Gd2Pd4SiGe3 (Amm2)

Gd2Pd4SiGe3 was modelled from GdPd2Si2 (I4/mmm) by replacing 75% of the Si by Ge in an ordered pattern.

How was it computed?
The geometry is from PBEsol (420 eV cutoff) under symmetry constraints. Values from the hybrid HSE06 and the machine-learned potential SevenNet-0 follow a separate relaxation.

Computing times, on virtual CPUs of a shared AMD EPYC server
Method | k-points | One run
PBEsol | 9×9×7 | 3.1 min on 2 CPUs
HSE06 | 9×9×7 | 3.7 min on 16 CPUs
HISS | 9×9×7 | 3.5 min on 16 CPUs
SevenNet-0 | n/a | under 1 s on 1 CPU
One run is the wall time to compute the 10-atom cell from scratch, at fixed geometry with those k-points, plus any analysis of its bands, orbitals and charges, which differs between methods.

PBEsol: Without U the 4f levels lie too near the Fermi level. HSE06: An open 4f shell can settle in one of several states, which need not be the lowest. HSE06 tends to make a metal's bands too wide and its moments too large, so a GGA is often nearer to measurement. Bulk Gd2Pd4SiGe3 was computed with parallel spins. At its relaxed geometry under PBEsol, the lower of two antiparallel starts ends within 15 meV per magnetic atom, so the true order is left open.

Where are the atoms?
{"space_group": "Amm2 (No. 38)", "abc_angstrom": [5.94, 5.923, 10.055], "angles": [90, 90, 90], "sites": [["Ge", "2a", 0, 0, 0.6118], ["Ge", "2b", 0.5, 0, 0.1223], ["Ge", "2b", 0.5, 0, 0.8816], ["Si", "2a", 0, 0, 0.3751], ["Pd", "8f", 0.2445, 0.2487, 0.2525], ["Gd", "2a", 0, 0, 0.0012], ["Gd", "2b", 0.5, 0, 0.4981]]}

What is known of its stability?
At 0 K, PBEsol finds no imaginary vibration at the zone centre.

What does the calculation predict?
Property | Method and value
Formation energy (eV/atom) | PBEsol gives −0.897, HSE06 gives −0.965, SevenNet-0 gives −0.874
Spin moment per atom (μB) | PBEsol gives 1.41, HSE06 gives 1.43
Volume per atom (Å³) | PBEsol gives 17.69, HSE06 gives 18.11, SevenNet-0 gives 18.53
Bulk modulus (GPa) | PBEsol gives 127, SevenNet-0 gives 112

It has no band gap in PBEsol. It has none in HSE06 or HISS either.